Zr4Te3S (Pm)

This crystal was modelled from TiSe (Pnma) by replacing Se by Te, then replacing Ti by Zr, then replacing 25% of the Te by S in an ordered pattern.

The DFT code relaxed the cell in r2SCAN, with the DFT code's soft PAW datasets, plane waves to 500 eV, Gaussian smearing of 0.1 eV. A copy was also relaxed with the hybrid HSE06, PBEsol and the machine-learned potential MACE-MPA-0.

Computing times, on virtual CPUs of a shared AMD EPYC server
Method | k-points | One run
r2SCAN | 5×10×5 | 2.2 min on 1 CPU
PBEsol | 5×10×5 | 67 s on 1 CPU
HSE06 | 4×8×4 | 68 s on 4 CPUs
MACE-MPA-0 | n/a | under 1 s on 1 CPU
One run is the wall time to compute the 8-atom cell from scratch, at fixed geometry with those k-points, plus any analysis of its bands, orbitals and charges, which differs between methods.

The formation energy's elemental references include the S8 molecule. HSE06 tends to make a metal's bands too wide and its moments too large, so a GGA is often nearer to measurement. The density of states is a broadened average over interpolated bands, and can be 20% or more from the value at the Fermi level itself.

The crystal is monoclinic (Pm). Its primitive cell in extended XYZ format, in Å:
8
Lattice="7.283 0 0.0717 0 3.7258 0 0.0681 0 6.8674" pbc="T T T"
Zr 0.05 0.931 1.319
Zr 0.129 2.794 5.44
Zr 3.488 2.794 4.738
Zr 3.626 0.931 2.24
S 1.674 0.931 4.037
Te 5.768 2.794 2.997
Te 2.12 2.794 0.563
Te 5.265 0.931 6.352

At 0 K, r2SCAN finds no imaginary vibration at the zone centre.

Property | r2SCAN | HSE06 | PBEsol | MACE-MPA-0
Formation energy (eV/atom) | −1.141 | −1.144 | −1.073 | −0.986
Volume per atom (Å³) | 23.29 | 22.81 | 22.23 | 23.14
Bulk modulus (GPa) | n/a | 94 | 99 | 94
Density of states within 0.4 eV of E_F (states/eV per atom) | 0.42 | 0.33 | 0.47 | n/a
Shear modulus (GPa) | n/a | 51 | 42 | 43
Debye temperature from elasticity (K) | n/a | 315 | 283 | 291

It has no band gap in r2SCAN, and the states at the Fermi level are mainly Zr d. It has none in HSE06 either.